Relaxed structures: Ni4N

In Ni4N, every Ni atom was replaced by Mg or Co. Each began in the structure of Ni4N, and the atoms and the lattice relaxed within its symmetry.

Mg4N (Pm-3m), relaxed in PBE (VASP):
{"group": "Pm-3m", "cell": {"a": 4.412}, "sites": [["Mg", "1a", 0, 0, 0], ["Mg", "3c", 0, 0.5, 0.5], ["N", "1b", 0.5, 0.5, 0.5]]}

Co4N (Pm-3m), spin-polarized, relaxed in PBE (VASP):
{"group": "Pm-3m", "cell": {"a": 3.721}, "sites": [["Co", "1a", 0, 0, 0], ["Co", "3c", 0, 0.5, 0.5], ["N", "1b", 0.5, 0.5, 0.5]]}
